Nb2MnP (I-4)

The starting structure is that of Nb3P (I-4), with the Nb on one of its sites replaced by Mn.

Method
VASP relaxed the atoms and the lattice in PBE, with PBE PAW potentials (P, Mn_pv, Nb_pv), a 520 eV cutoff, Gaussian smearing of 0.1 eV and 6×6×6 k-points along the computed cell's own vectors. The spins are collinear and spin–orbit coupling is left out, so no moment has an orbital part. An atom's moment is the part within a sphere round it, so the atoms' moments needn't add up to the cell's. In a test, such moments on V to Ni lay typically 0.2 to 0.4 μB from measured ordered moments. In a test, a search of spin orders like the one below ended with antiparallel spins for three in four known antiferromagnets, and with parallel ones for seven in eight ferromagnets.

Computing times, on virtual CPUs of a shared server
Method | k-points | Work | Runs | Total CPU time
PBE (VASP) | 6×6×6 | 1 cell of 16 atoms, relaxed | 10 | 12 h
A total includes any relaxation, mostly from another method's geometry, and further runs for band edges, spin states, other properties or references, whose cells and meshes can differ.

The PBE formation energy is against the pure elements, each relaxed by the same method, and has no fitted corrections. In a test on known compounds, such values lay typically 0.05 eV per atom from measured enthalpies, and over 0.18 in one case of ten. It doesn't show whether the crystal is stable against other compounds.

Structure
The crystal is tetragonal (I-4). Its 16-atom cell in extended XYZ format, in Å:
16
Lattice="-4.8971 4.8971 2.4773 4.8971 -4.8971 2.4773 4.8971 4.8971 -2.4773" pbc="T T T"
P 2.938 0.818 2.48
P 1.959 4.079 0.003
P -0.818 2.938 2.474
P 5.715 1.959 -0.003
Mn 1.436 2.039 1.213
Mn 3.461 2.859 -1.265
Mn 2.859 6.333 1.265
Mn 2.039 -1.436 3.742
Nb 0.774 1.225 3.728
Nb 4.123 3.672 1.251
Nb 3.672 5.672 -1.251
Nb 1.225 -0.774 1.227
Nb 3.556 0.576 0.016
Nb 1.341 4.321 2.494
Nb 4.321 -1.341 2.461
Nb 0.576 6.238 -0.016

Spin moments in μB, in the same order of atoms:
PBE: −0.01 −0.01 0.01 0.01 1.47 1.47 −1.47 −1.47 −0.11 −0.11 0.11 0.11 −0.01 −0.01 0.01 0.01

Results
Property | Method and value
Net spin moment of the 16-atom cell | PBE gives 0.00 μB
Formation energy | PBE gives −0.560 eV/atom
Volume | PBE gives 14.85 Å³ per atom

In PBE the state given has antiparallel spins that cancel, and no gap or one of under 0.1 eV. Its spins started with sizes of 4 μB on Mn. The crystal was first relaxed from a start with parallel spins, and two other patterns of signs were then tried at that geometry. The lower lay 6 meV per atom of Mn below the first state, so it was relaxed in its turn and is the one given. The first had parallel spins, with a net moment of 4.61 μB for this cell. So small a difference leaves the true order open. The relaxation kept the symmetry of the atoms and their starting spins. Any distortions of under 0.02 Å were then averaged out.